Crystal record: TiNiIn (Amm2)

This crystal was derived from TiNiAl (Amm2) by replacing Al by In.

LDA: plane-wave DFT (VASP), gave the structure
SevenNet-l3i5: machine-learned potential, relaxed for itself
SCAN: meta-GGA DFT (VASP), at the LDA geometry
PBE: plane-wave DFT (Quantum ESPRESSO), at the LDA geometry

Computing times, on virtual CPUs of a shared server
Method | k-points | One run
LDA (VASP) | 4×7×7 | not given
PBE (Quantum ESPRESSO) | 4×7×7 | 13 min on 16 CPUs
SCAN (VASP) | 4×7×7 | not given
SevenNet-l3i5 | n/a | under 1 s on 1 CPU
One run is the wall time to compute the 12-atom cell from scratch, at fixed geometry with those k-points, plus any analysis of its bands, orbitals and charges, which differs between methods.

A machine-learned potential finds that this structure, once disturbed, distorts and gains at least 67 meV per atom. The density of states is a broadened average over interpolated bands, and can be 20% or more from the value at the Fermi level itself. The spins were started parallel, and another order may lie lower.

data_TiNiIn
_symmetry_space_group_name_H-M 'Amm2'
_symmetry_Int_Tables_number 38
_cell_length_a 8.294
_cell_length_b 5.304
_cell_length_c 8.53
_cell_angle_alpha 90
_cell_angle_beta 90
_cell_angle_gamma 90
loop_
_atom_site_label
_atom_site_fract_x
_atom_site_fract_y
_atom_site_fract_z
In1 0.2312 0 0.9824
In2 0.5 0.2563 0.1065
Ti1 0.2581 0 0.332
Ti2 0.1564 0 0.6571
Ni1 0.5 0 0.8491
Ni2 0 0.22 0.4115
Ni3 0 0 0.1716

Property | LDA | SevenNet-l3i5 | SCAN | PBE
Formation energy (eV/atom) | −0.157 | −0.106 | n/a | n/a
Spin moment per atom (μB) | 0.12 | n/a | 0.35 | 0.20
Volume per atom (Å³) | 15.64 | 17.11 | n/a | n/a
Density of states within 0.4 eV of E_F (states/eV per atom) | 1.02 | n/a | 0.72 | 0.92

It has no band gap in LDA, and the states at the Fermi level are mainly Ti d and Ni d.

At 0 K, SevenNet-l3i5 finds it unstable, with imaginary vibration at the zone centre (down to 60i cm⁻¹).